Relaxed structures: In6TaVO8

Biaxial strain was applied to In6TaVO8 in the (001) plane. Positive strain is tensile. Indices refer to the conventional cell of the ordered crystal (Pmm2). The atoms and the rest of the lattice relaxed, so that the only stress is the imposed one.

In6TaVO8 (Pmm2), relaxed in HSE06 (VASP):
{"group": "Pmm2", "cell": {"a": 5.926, "b": 7.879, "c": 6.819}, "sites": [["In", "1a", 0, 0, 0.0161], ["In", "1d", 0.5, 0.5, 0.5133], ["In", "2g", 0, 0.2525, 0.4366], ["In", "2h", 0.5, 0.2671, 0.951], ["O", "2e", 0.2304, 0, 0.3258], ["O", "2f", 0.2537, 0.5, 0.8354], ["O", "2g", 0, 0.3245, 0.1076], ["O", "2h", 0.5, 0.1903, 0.6249], ["Ta", "1c", 0.5, 0, 0.4682], ["V", "1b", 0, 0.5, 0.9641]]}

In6TaVO8 (Pmm2), -1.6% biaxial strain in the (001) plane, relaxed in HSE06 (VASP):
{"group": "Pmm2", "cell": {"a": 5.83, "b": 7.753, "c": 6.967}, "sites": [["In", "1a", 0, 0, 0.0163], ["In", "1d", 0.5, 0.5, 0.516], ["In", "2g", 0, 0.2573, 0.4302], ["In", "2h", 0.5, 0.2613, 0.9476], ["O", "2e", 0.2307, 0, 0.3281], ["O", "2f", 0.2546, 0.5, 0.8376], ["O", "2g", 0, 0.3217, 0.1069], ["O", "2h", 0.5, 0.1927, 0.6266], ["Ta", "1c", 0.5, 0, 0.472], ["V", "1b", 0, 0.5, 0.9658]]}

In6TaVO8 (Pmm2), -1.6% biaxial strain in the (001) plane, relaxed in r2SCAN (VASP):
{"group": "Pmm2", "cell": {"a": 5.842, "b": 7.688, "c": 6.79}, "sites": [["In", "1a", 0, 0, 0.0109], ["In", "1d", 0.5, 0.5, 0.5131], ["In", "2g", 0, 0.2561, 0.4384], ["In", "2h", 0.5, 0.2627, 0.9558], ["O", "2e", 0.2271, 0, 0.3234], ["O", "2f", 0.2596, 0.5, 0.8328], ["O", "2g", 0, 0.3187, 0.1075], ["O", "2h", 0.5, 0.1946, 0.6276], ["Ta", "1c", 0.5, 0, 0.4679], ["V", "1b", 0, 0.5, 0.9613]]}

In6TaVO8 (Pmm2), -0.8% biaxial strain in the (001) plane, relaxed in HSE06 (VASP):
{"group": "Pmm2", "cell": {"a": 5.878, "b": 7.816, "c": 6.898}, "sites": [["In", "1a", 0, 0, 0.0163], ["In", "1d", 0.5, 0.5, 0.5143], ["In", "2g", 0, 0.255, 0.4333], ["In", "2h", 0.5, 0.2641, 0.9491], ["O", "2e", 0.2303, 0, 0.3273], ["O", "2f", 0.2542, 0.5, 0.8368], ["O", "2g", 0, 0.3233, 0.1074], ["O", "2h", 0.5, 0.1917, 0.6255], ["Ta", "1c", 0.5, 0, 0.4702], ["V", "1b", 0, 0.5, 0.9651]]}

In6TaVO8 (Pmm2), -0.8% biaxial strain in the (001) plane, relaxed in PBEsol (VASP):
{"group": "Pmm2", "cell": {"a": 5.87, "b": 7.709, "c": 6.546}, "sites": [["In", "1a", 0, 0, 0.0032], ["In", "1d", 0.5, 0.5, 0.5061], ["In", "2g", 0, 0.2527, 0.451], ["In", "2h", 0.5, 0.2677, 0.9668], ["O", "2e", 0.2257, 0, 0.3166], ["O", "2f", 0.2604, 0.5, 0.8274], ["O", "2g", 0, 0.3185, 0.1078], ["O", "2h", 0.5, 0.1947, 0.6274], ["Ta", "1c", 0.5, 0, 0.4627], ["V", "1b", 0, 0.5, 0.958]]}

In6TaVO8 (Pmm2), -0.8% biaxial strain in the (001) plane, relaxed in r2SCAN (VASP):
{"group": "Pmm2", "cell": {"a": 5.89, "b": 7.751, "c": 6.716}, "sites": [["In", "1a", 0, 0, 0.0104], ["In", "1d", 0.5, 0.5, 0.512], ["In", "2g", 0, 0.2533, 0.4416], ["In", "2h", 0.5, 0.2657, 0.9575], ["O", "2e", 0.2268, 0, 0.3223], ["O", "2f", 0.2595, 0.5, 0.8321], ["O", "2g", 0, 0.3199, 0.1076], ["O", "2h", 0.5, 0.1933, 0.6266], ["Ta", "1c", 0.5, 0, 0.4658], ["V", "1b", 0, 0.5, 0.9606]]}

In6TaVO8 (Pmm2), +0.8% biaxial strain in the (001) plane, relaxed in HSE06 (VASP):
{"group": "Pmm2", "cell": {"a": 5.972, "b": 7.942, "c": 6.742}, "sites": [["In", "1a", 0, 0, 0.0155], ["In", "1d", 0.5, 0.5, 0.512], ["In", "2g", 0, 0.2498, 0.4398], ["In", "2h", 0.5, 0.27, 0.9529], ["O", "2e", 0.2305, 0, 0.3244], ["O", "2f", 0.2532, 0.5, 0.8342], ["O", "2g", 0, 0.3257, 0.1079], ["O", "2h", 0.5, 0.189, 0.6244], ["Ta", "1c", 0.5, 0, 0.4664], ["V", "1b", 0, 0.5, 0.9634]]}

In6TaVO8 (Pmm2), +0.8% biaxial strain in the (001) plane, relaxed in PBEsol (VASP):
{"group": "Pmm2", "cell": {"a": 5.965, "b": 7.834, "c": 6.37}, "sites": [["In", "1a", 0, 0, 0.9989], ["In", "1d", 0.5, 0.5, 0.5018], ["In", "2g", 0, 0.245, 0.4596], ["In", "2h", 0.5, 0.2743, 0.9712], ["O", "2e", 0.2249, 0, 0.313], ["O", "2f", 0.2605, 0.5, 0.8261], ["O", "2g", 0, 0.3209, 0.1093], ["O", "2h", 0.5, 0.1919, 0.6257], ["Ta", "1c", 0.5, 0, 0.457], ["V", "1b", 0, 0.5, 0.9568]]}

In6TaVO8 (Pmm2), +0.8% biaxial strain in the (001) plane, relaxed in r2SCAN (VASP):
{"group": "Pmm2", "cell": {"a": 5.985, "b": 7.876, "c": 6.556}, "sites": [["In", "1a", 0, 0, 0.008], ["In", "1d", 0.5, 0.5, 0.5089], ["In", "2g", 0, 0.2467, 0.4486], ["In", "2h", 0.5, 0.2718, 0.9614], ["O", "2e", 0.2261, 0, 0.3196], ["O", "2f", 0.2594, 0.5, 0.8308], ["O", "2g", 0, 0.3222, 0.1083], ["O", "2h", 0.5, 0.1906, 0.625], ["Ta", "1c", 0.5, 0, 0.461], ["V", "1b", 0, 0.5, 0.9591]]}

In6TaVO8 (Pmm2), +1.6% biaxial strain in the (001) plane, relaxed in HSE06 (VASP):
{"group": "Pmm2", "cell": {"a": 6.02, "b": 8.005, "c": 6.665}, "sites": [["In", "1a", 0, 0, 0.0143], ["In", "1d", 0.5, 0.5, 0.5103], ["In", "2g", 0, 0.2468, 0.4432], ["In", "2h", 0.5, 0.2728, 0.9546], ["O", "2e", 0.2308, 0, 0.3227], ["O", "2f", 0.2525, 0.5, 0.8331], ["O", "2g", 0, 0.327, 0.1086], ["O", "2h", 0.5, 0.1877, 0.624], ["Ta", "1c", 0.5, 0, 0.4644], ["V", "1b", 0, 0.5, 0.9629]]}

In6TaVO8 (Pmm2), +1.6% biaxial strain in the (001) plane, relaxed in PBEsol (VASP):
{"group": "Pmm2", "cell": {"a": 6.012, "b": 7.896, "c": 6.287}, "sites": [["In", "1a", 0, 0, 0.9965], ["In", "1d", 0.5, 0.5, 0.4998], ["In", "2g", 0, 0.2411, 0.4637], ["In", "2h", 0.5, 0.2772, 0.9731], ["O", "2e", 0.2246, 0, 0.3112], ["O", "2f", 0.2605, 0.5, 0.8256], ["O", "2g", 0, 0.3223, 0.1104], ["O", "2h", 0.5, 0.1904, 0.6249], ["Ta", "1c", 0.5, 0, 0.4541], ["V", "1b", 0, 0.5, 0.9563]]}

In6TaVO8 (Pmm2), +1.6% biaxial strain in the (001) plane, relaxed in r2SCAN (VASP):
{"group": "Pmm2", "cell": {"a": 6.032, "b": 7.938, "c": 6.478}, "sites": [["In", "1a", 0, 0, 0.0065], ["In", "1d", 0.5, 0.5, 0.507], ["In", "2g", 0, 0.2434, 0.4522], ["In", "2h", 0.5, 0.2746, 0.963], ["O", "2e", 0.2259, 0, 0.3181], ["O", "2f", 0.2592, 0.5, 0.8303], ["O", "2g", 0, 0.3234, 0.1091], ["O", "2h", 0.5, 0.1893, 0.6241], ["Ta", "1c", 0.5, 0, 0.4585], ["V", "1b", 0, 0.5, 0.9587]]}

In6TaVO8 (Pmm2), +1.6% biaxial strain in the (001) plane, other dimensions held, relaxed in HSE06 (VASP):
{"group": "Pmm2", "cell": {"a": 6.02, "b": 8.005, "c": 6.822}, "sites": [["In", "1a", 0, 0, 0.0192], ["In", "1d", 0.5, 0.5, 0.5151], ["In", "2g", 0, 0.2486, 0.4356], ["In", "2h", 0.5, 0.2711, 0.9488], ["O", "2e", 0.2324, 0, 0.3267], ["O", "2f", 0.2512, 0.5, 0.8362], ["O", "2g", 0, 0.3271, 0.1077], ["O", "2h", 0.5, 0.1877, 0.6238], ["Ta", "1c", 0.5, 0, 0.4677], ["V", "1b", 0, 0.5, 0.9646]]}

In6TaVO8 (Pmm2), +1.6% biaxial strain in the (001) plane, other dimensions held, relaxed in PBEsol (VASP):
{"group": "Pmm2", "cell": {"a": 6.012, "b": 7.896, "c": 6.46}, "sites": [["In", "1a", 0, 0, 0.0045], ["In", "1d", 0.5, 0.5, 0.5066], ["In", "2g", 0, 0.2446, 0.4541], ["In", "2h", 0.5, 0.275, 0.9663], ["O", "2e", 0.2271, 0, 0.3158], ["O", "2f", 0.258, 0.5, 0.8278], ["O", "2g", 0, 0.3225, 0.1089], ["O", "2h", 0.5, 0.1905, 0.6253], ["Ta", "1c", 0.5, 0, 0.459], ["V", "1b", 0, 0.5, 0.9581]]}

In6TaVO8 (Pmm2), +1.6% biaxial strain in the (001) plane, other dimensions held, relaxed in r2SCAN (VASP):
{"group": "Pmm2", "cell": {"a": 6.032, "b": 7.938, "c": 6.639}, "sites": [["In", "1a", 0, 0, 0.0124], ["In", "1d", 0.5, 0.5, 0.5119], ["In", "2g", 0, 0.2459, 0.4441], ["In", "2h", 0.5, 0.2729, 0.957], ["O", "2e", 0.2283, 0, 0.322], ["O", "2f", 0.2571, 0.5, 0.8325], ["O", "2g", 0, 0.3237, 0.1082], ["O", "2h", 0.5, 0.1894, 0.6246], ["Ta", "1c", 0.5, 0, 0.4628], ["V", "1b", 0, 0.5, 0.9605]]}
